Crystal record: Mo6RuNi (Pm-3)

The starting structure is that of Mo3Ir (Pm-3n), with Ir replaced by equal parts of Ru and Ni in one ordered arrangement.

Structure relaxed by PBEsol in the program VASP. Also run on that structure: SCAN (VASP). Relaxed separately: the machine-learned potential PET-OMat-S.

Computing times, on virtual CPUs of a shared server
Method | k-points | One run
PBEsol (VASP) | 7×7×7 | 2.8 min on 1 CPU
SCAN (VASP) | 7×7×7 | 7.8 min on 2 CPUs
PET-OMat-S | n/a | under 1 s on 1 CPU
One run is the wall time to compute the 8-atom cell from scratch, at fixed geometry with those k-points, plus any analysis of its bands, orbitals and charges, which differs between methods.

The density of states is a broadened average over interpolated bands, and can be 20% or more from the value at the Fermi level itself. The properties listed below are for a state with no moment on Ni. The k-mesh alone can make changes of about 3% in the density of states, so its trend here is hardly resolved.

The crystal is cubic (Pm-3). Its primitive cell in POSCAR format:
Mo6RuNi
1.0
0 3.4564 -3.4564
0 3.4564 3.4564
4.8881 0 0
Ni Mo Ru
1 6 1
Direct
0 0 0
0.5 0 0.2494
0.5 0 0.7506
0.7506 0.5 0
0.2494 0.5 0
0 0.2494 0.5
0 0.7506 0.5
0.5 0.5 0.5

Property | PBEsol | PET-OMat-S | SCAN
Formation energy (eV/atom) | 0.048 | 0.035 | n/a
Volume per atom (Å³) | 14.60 | 14.95 | n/a
Bulk modulus (GPa) | n/a | 252 | n/a
Density of states at E_F (states/eV per atom) | 1.28 | n/a | 1.13
Highest phonon at Γ (cm⁻¹) | 289 | 274 | n/a

It has no band gap in PBEsol, and the states at the Fermi level are mainly Mo d.

At 0 K, PBEsol finds no imaginary vibration at the zone centre. In PBEsol it is unstable against its elements.